Relaxed structures: Ta5VCN5

One point defect at a time was put into Ta5VCN5: V vacancy; Ta vacancy (site 2 of 5); Ta vacancy (site 4 of 5). The perfect cell has 48 atoms. Its lattice was held, and the atoms relaxed.

Ta5VCN5 (P3m1), relaxed in r2SCAN+rVV10:
{"group": "P3m1", "cell": {"a": 2.924, "c": 16.988}, "sites": [["C", "1a", 0, 0, 0.4986], ["N", "1a", 0, 0, 0.0065], ["N", "1a", 0, 0, 0.1598], ["N", "1a", 0, 0, 0.3272], ["N", "1a", 0, 0, 0.67], ["N", "1a", 0, 0, 0.8379], ["Ta", "1c", "2/3", "1/3", 0.2441], ["Ta", "1c", "2/3", "1/3", 0.4149], ["Ta", "1c", "2/3", "1/3", 0.5821], ["Ta", "1c", "2/3", "1/3", 0.7528], ["Ta", "1c", "2/3", "1/3", 0.9226], ["V", "1c", "2/3", "1/3", 0.0834]]}

A neutral V vacancy in Ta5VCN5 (P3m1), 48-atom cell, spin-polarized, relaxed in r2SCAN:
{"group": "P3m1", "cell": {"a": 5.861, "c": 17.013}, "sites": [["C", "1b", "1/3", "2/3", 0.5018], ["C", "3d", 0.3325, 0.1663, 0.5021], ["N", "1b", "1/3", "2/3", 0.1623], ["N", "1b", "1/3", "2/3", 0.3298], ["N", "1b", "1/3", "2/3", 0.6726], ["N", "1b", "1/3", "2/3", 0.8408], ["N", "1b", "1/3", "2/3", 0.9928], ["N", "3d", 0.3316, 0.1658, 0.6748], ["N", "3d", 0.3323, 0.1662, 0.1604], ["N", "3d", 0.3326, 0.1663, 0.3294], ["N", "3d", 0.3547, 0.1773, 0.9961], ["N", "3d", 0.3554, 0.1777, 0.8373], ["Ta", "1a", 0, 0, 0.0683], ["Ta", "1a", 0, 0, 0.2451], ["Ta", "1a", 0, 0, 0.418], ["Ta", "1a", 0, 0, 0.5872], ["Ta", "1a", 0, 0, 0.7651], ["Ta", "3d", 0.0002, 0.5001, 0.2463], ["Ta", "3d", 0.0003, 0.5002, 0.5858], ["Ta", "3d", 0.5001, 0.0002, 0.418], ["Ta", "3d", 0.5006, 0.0012, 0.7566], ["Ta", "3d", 0.5009, 0.0018, 0.0766], ["V", "3d", 0.5093, 0.0186, 0.9165]]}

A neutral V vacancy in Ta5VCN5 (P3m1), 48-atom cell, spin-polarized, relaxed in PBEsol:
{"group": "P3m1", "cell": {"a": 5.831, "c": 16.937}, "sites": [["C", "1b", "1/3", "2/3", 0.5018], ["C", "3d", 0.3325, 0.1662, 0.5021], ["N", "1b", "1/3", "2/3", 0.1621], ["N", "1b", "1/3", "2/3", 0.3298], ["N", "1b", "1/3", "2/3", 0.6727], ["N", "1b", "1/3", "2/3", 0.8408], ["N", "1b", "1/3", "2/3", 0.9927], ["N", "3d", 0.3309, 0.1654, 0.6749], ["N", "3d", 0.3318, 0.1659, 0.1603], ["N", "3d", 0.3325, 0.1663, 0.3293], ["N", "3d", 0.355, 0.1775, 0.9957], ["N", "3d", 0.3557, 0.1779, 0.8378], ["Ta", "1a", 0, 0, 0.068], ["Ta", "1a", 0, 0, 0.245], ["Ta", "1a", 0, 0, 0.4177], ["Ta", "1a", 0, 0, 0.5875], ["Ta", "1a", 0, 0, 0.7655], ["Ta", "3d", 0.0002, 0.5001, 0.2462], ["Ta", "3d", 0.0003, 0.5002, 0.5861], ["Ta", "3d", 0.5001, 0.0001, 0.4178], ["Ta", "3d", 0.5009, 0.0019, 0.7567], ["Ta", "3d", 0.5011, 0.0021, 0.0766], ["V", "3d", 0.5092, 0.0183, 0.9164]]}

A neutral V vacancy in Ta5VCN5 (P3m1), 48-atom cell, spin-polarized, relaxed in r2SCAN+rVV10:
{"group": "P3m1", "cell": {"a": 5.847, "c": 16.988}, "sites": [["C", "1b", "1/3", "2/3", 0.5018], ["C", "3d", 0.3325, 0.1663, 0.5021], ["N", "1b", "1/3", "2/3", 0.1622], ["N", "1b", "1/3", "2/3", 0.3298], ["N", "1b", "1/3", "2/3", 0.6726], ["N", "1b", "1/3", "2/3", 0.8409], ["N", "1b", "1/3", "2/3", 0.9926], ["N", "3d", 0.3315, 0.1658, 0.6748], ["N", "3d", 0.3322, 0.1661, 0.1604], ["N", "3d", 0.3326, 0.1663, 0.3294], ["N", "3d", 0.3543, 0.1771, 0.9959], ["N", "3d", 0.355, 0.1775, 0.8375], ["Ta", "1a", 0, 0, 0.0683], ["Ta", "1a", 0, 0, 0.2451], ["Ta", "1a", 0, 0, 0.4179], ["Ta", "1a", 0, 0, 0.5873], ["Ta", "1a", 0, 0, 0.7652], ["Ta", "3d", 0.0002, 0.5001, 0.2463], ["Ta", "3d", 0.0003, 0.5002, 0.5859], ["Ta", "3d", 0.5001, 0.0002, 0.418], ["Ta", "3d", 0.5006, 0.0012, 0.7566], ["Ta", "3d", 0.5009, 0.0018, 0.0766], ["V", "3d", 0.5089, 0.0177, 0.9165]]}

A neutral Ta vacancy (site 2 of 5) in Ta5VCN5 (P3m1), 48-atom cell, relaxed in r2SCAN:
{"group": "P3m1", "cell": {"a": 5.861, "c": 17.013}, "sites": [["C", "1b", "1/3", "2/3", 0.5011], ["C", "3d", 0.3309, 0.1655, 0.4986], ["N", "1b", "1/3", "2/3", 0.1665], ["N", "1b", "1/3", "2/3", 0.3258], ["N", "1b", "1/3", "2/3", 0.6723], ["N", "1b", "1/3", "2/3", 0.8404], ["N", "1b", "1/3", "2/3", 0.9942], ["N", "3d", 0.3306, 0.1653, 0.9961], ["N", "3d", 0.3326, 0.1663, 0.6723], ["N", "3d", 0.333, 0.1665, 0.8411], ["N", "3d", 0.3513, 0.1757, 0.1616], ["N", "3d", 0.3517, 0.1759, 0.3297], ["Ta", "1a", 0, 0, 0.087], ["Ta", "1a", 0, 0, 0.4081], ["Ta", "1a", 0, 0, 0.5823], ["Ta", "1a", 0, 0, 0.756], ["Ta", "3d", 0.0002, 0.5001, 0.5839], ["Ta", "3d", 0.5, 0.0001, 0.756], ["Ta", "3d", 0.5005, 0.0011, 0.4167], ["Ta", "3d", 0.5014, 0.0027, 0.0785], ["Ta", "3d", 0.5083, 0.0166, 0.2478], ["V", "1a", 0, 0, 0.9194], ["V", "3d", 0.0005, 0.5002, 0.9178]]}

A neutral Ta vacancy (site 2 of 5) in Ta5VCN5 (P3m1), 48-atom cell, relaxed in PBEsol:
{"group": "P3m1", "cell": {"a": 5.831, "c": 16.937}, "sites": [["C", "1b", "1/3", "2/3", 0.5013], ["C", "3d", 0.3306, 0.1653, 0.4988], ["N", "1b", "1/3", "2/3", 0.1657], ["N", "1b", "1/3", "2/3", 0.3266], ["N", "1b", "1/3", "2/3", 0.6723], ["N", "1b", "1/3", "2/3", 0.8406], ["N", "1b", "1/3", "2/3", 0.9937], ["N", "3d", 0.3305, 0.1652, 0.9957], ["N", "3d", 0.3325, 0.1663, 0.6722], ["N", "3d", 0.3331, 0.1665, 0.8413], ["N", "3d", 0.3512, 0.1756, 0.1613], ["N", "3d", 0.3518, 0.1759, 0.3303], ["Ta", "1a", 0, 0, 0.0867], ["Ta", "1a", 0, 0, 0.4079], ["Ta", "1a", 0, 0, 0.5828], ["Ta", "1a", 0, 0, 0.7561], ["Ta", "3d", 0.0002, 0.5001, 0.5842], ["Ta", "3d", 0.5001, 0.0001, 0.7561], ["Ta", "3d", 0.5006, 0.0011, 0.4164], ["Ta", "3d", 0.5012, 0.0025, 0.0784], ["Ta", "3d", 0.5073, 0.0146, 0.2476], ["V", "1a", 0, 0, 0.9194], ["V", "3d", 0.0004, 0.5002, 0.9178]]}

A neutral Ta vacancy (site 2 of 5) in Ta5VCN5 (P3m1), 48-atom cell, relaxed in r2SCAN+rVV10:
{"group": "P3m1", "cell": {"a": 5.847, "c": 16.988}, "sites": [["C", "1b", "1/3", "2/3", 0.5011], ["C", "3d", 0.3308, 0.1654, 0.4986], ["N", "1b", "1/3", "2/3", 0.1664], ["N", "1b", "1/3", "2/3", 0.3259], ["N", "1b", "1/3", "2/3", 0.6723], ["N", "1b", "1/3", "2/3", 0.8405], ["N", "1b", "1/3", "2/3", 0.9942], ["N", "3d", 0.3305, 0.1653, 0.996], ["N", "3d", 0.3326, 0.1663, 0.6722], ["N", "3d", 0.333, 0.1665, 0.8412], ["N", "3d", 0.351, 0.1755, 0.1617], ["N", "3d", 0.3513, 0.1756, 0.3296], ["Ta", "1a", 0, 0, 0.087], ["Ta", "1a", 0, 0, 0.408], ["Ta", "1a", 0, 0, 0.5824], ["Ta", "1a", 0, 0, 0.756], ["Ta", "3d", 0.0002, 0.5001, 0.5839], ["Ta", "3d", 0.5, 0.0001, 0.756], ["Ta", "3d", 0.5005, 0.001, 0.4166], ["Ta", "3d", 0.5013, 0.0026, 0.0785], ["Ta", "3d", 0.5081, 0.0161, 0.2477], ["V", "1a", 0, 0, 0.9194], ["V", "3d", 0.0004, 0.5002, 0.9178]]}

A neutral Ta vacancy (site 4 of 5) in Ta5VCN5 (P3m1), 48-atom cell, relaxed in r2SCAN:
{"group": "P3m1", "cell": {"a": 5.861, "c": 17.013}, "sites": [["C", "1b", "1/3", "2/3", 0.5052], ["C", "3d", 0.3549, 0.1774, 0.5001], ["N", "1b", "1/3", "2/3", 0.1626], ["N", "1b", "1/3", "2/3", 0.3294], ["N", "1b", "1/3", "2/3", 0.6701], ["N", "1b", "1/3", "2/3", 0.8402], ["N", "1b", "1/3", "2/3", 0.9936], ["N", "3d", 0.3313, 0.1657, 0.8382], ["N", "3d", 0.3323, 0.1661, 0.3323], ["N", "3d", 0.3325, 0.1662, 0.1626], ["N", "3d", 0.3329, 0.1665, 0.993], ["N", "3d", 0.3509, 0.1755, 0.6736], ["Ta", "1a", 0, 0, 0.0773], ["Ta", "1a", 0, 0, 0.2494], ["Ta", "1a", 0, 0, 0.4268], ["Ta", "1a", 0, 0, 0.7476], ["Ta", "3d", 0.0035, 0.5017, 0.4188], ["Ta", "3d", 0.5, 0.0001, 0.0773], ["Ta", "3d", 0.5, 0.0001, 0.2479], ["Ta", "3d", 0.5005, 0.001, 0.7549], ["Ta", "3d", 0.5074, 0.0147, 0.585], ["V", "1a", 0, 0, 0.9141], ["V", "3d", 0.0005, 0.5002, 0.9156]]}

A neutral Ta vacancy (site 4 of 5) in Ta5VCN5 (P3m1), 48-atom cell, relaxed in PBEsol:
{"group": "P3m1", "cell": {"a": 5.831, "c": 16.937}, "sites": [["C", "1b", "1/3", "2/3", 0.5046], ["C", "3d", 0.3548, 0.1774, 0.5003], ["N", "1b", "1/3", "2/3", 0.1625], ["N", "1b", "1/3", "2/3", 0.3293], ["N", "1b", "1/3", "2/3", 0.6704], ["N", "1b", "1/3", "2/3", 0.8407], ["N", "1b", "1/3", "2/3", 0.9933], ["N", "3d", 0.3312, 0.1656, 0.8386], ["N", "3d", 0.3317, 0.1659, 0.3321], ["N", "3d", 0.3324, 0.1662, 0.1626], ["N", "3d", 0.3329, 0.1665, 0.9927], ["N", "3d", 0.3509, 0.1755, 0.6738], ["Ta", "1a", 0, 0, 0.0772], ["Ta", "1a", 0, 0, 0.2493], ["Ta", "1a", 0, 0, 0.4263], ["Ta", "1a", 0, 0, 0.748], ["Ta", "3d", 0.0027, 0.5014, 0.4184], ["Ta", "3d", 0.5, 0.0001, 0.0772], ["Ta", "3d", 0.5001, 0.0001, 0.2478], ["Ta", "3d", 0.5005, 0.001, 0.7551], ["Ta", "3d", 0.5066, 0.0132, 0.5852], ["V", "1a", 0, 0, 0.9143], ["V", "3d", 0.0004, 0.5002, 0.9157]]}

A neutral Ta vacancy (site 4 of 5) in Ta5VCN5 (P3m1), 48-atom cell, relaxed in r2SCAN+rVV10:
{"group": "P3m1", "cell": {"a": 5.847, "c": 16.988}, "sites": [["C", "1b", "1/3", "2/3", 0.5052], ["C", "3d", 0.3545, 0.1772, 0.5002], ["N", "1b", "1/3", "2/3", 0.1626], ["N", "1b", "1/3", "2/3", 0.3294], ["N", "1b", "1/3", "2/3", 0.6701], ["N", "1b", "1/3", "2/3", 0.8403], ["N", "1b", "1/3", "2/3", 0.9935], ["N", "3d", 0.3313, 0.1656, 0.8383], ["N", "3d", 0.3322, 0.1661, 0.3323], ["N", "3d", 0.3325, 0.1662, 0.1626], ["N", "3d", 0.3329, 0.1665, 0.9929], ["N", "3d", 0.3505, 0.1753, 0.6735], ["Ta", "1a", 0, 0, 0.0773], ["Ta", "1a", 0, 0, 0.2494], ["Ta", "1a", 0, 0, 0.4268], ["Ta", "1a", 0, 0, 0.7476], ["Ta", "3d", 0.0034, 0.5017, 0.4187], ["Ta", "3d", 0.5, 0.0001, 0.0773], ["Ta", "3d", 0.5001, 0.0001, 0.2479], ["Ta", "3d", 0.5005, 0.001, 0.7549], ["Ta", "3d", 0.5072, 0.0144, 0.5851], ["V", "1a", 0, 0, 0.9142], ["V", "3d", 0.0004, 0.5002, 0.9156]]}
